Relaxed structures: NaLa2TaO6

In NaLa2TaO6, a fraction x of the O atoms was replaced by S. Every composition used one cell of 10 atoms with 6 of these sites, and the atoms and the lattice relaxed.

NaLa2TaS2O4 (P1), relaxed in PBEsol:
10
Lattice="2.9273 2.0439 4.6689 -3.2093 1.411 5.0652 -0.6979 -4.2002 5.1305" pbc="T T T"
La -0.512 -0.669 3.927
Na -0.423 -3.861 5.4
O -1.88 -0.253 5.856
O 0.373 -1.702 6.03
S 0.919 1.257 6.063
Ta -0.486 -0.401 7.267
S -1.9 -2.114 8.379
O -1.441 0.807 8.468
O 0.882 -0.5 8.683
La -0.549 -0.049 10.581

NaLa2TaS4O2 (P1), relaxed in PBEsol:
10
Lattice="3.8444 1.614 5.1705 -3.1325 1.2688 4.8634 0.0557 -4.3976 5.5465" pbc="T T T"
La 0.517 -0.666 4.176
Na 0.097 -4.143 5.607
O 0.994 -1.926 6.175
S -1.708 -0.311 6.381
S 1.408 1.08 6.392
Ta 0.382 -0.752 7.629
S -0.657 -2.628 8.841
S 2.459 -1.223 8.869
O -0.275 0.349 9.084
La 0.223 -0.853 11.07

NaLa2TaS5O (P1), relaxed in PBEsol:
10
Lattice="3.7867 1.6514 5.2777 -3.2398 1.3716 5.0413 0.0396 -4.3555 5.5987" pbc="T T T"
La 0.345 -0.639 4.246
Na 0.052 -4.06 5.792
O 0.963 -1.883 6.251
S 1.275 1.054 6.37
S -1.824 -0.298 6.607
Ta 0.307 -0.835 7.753
S 2.368 -1.268 8.988
S -0.867 -2.459 9.064
S -0.101 0.976 9.248
La 0.106 -0.818 11.444

NaLa2TaS6 (R3), relaxed in PBEsol:
{"group": "R3", "cell": {"a": 6.94, "c": 17.305}, "sites": [["La", "3a", 0, 0, 0.2746], ["La", "3a", 0, 0, 0.78], ["Na", "3a", 0, 0, 0.9968], ["S", "9b", 0.0132, 0.4066, 0.2265], ["S", "9b", 0.0685, 0.6907, 0.0632], ["Ta", "3a", 0, 0, 0.4873]]}
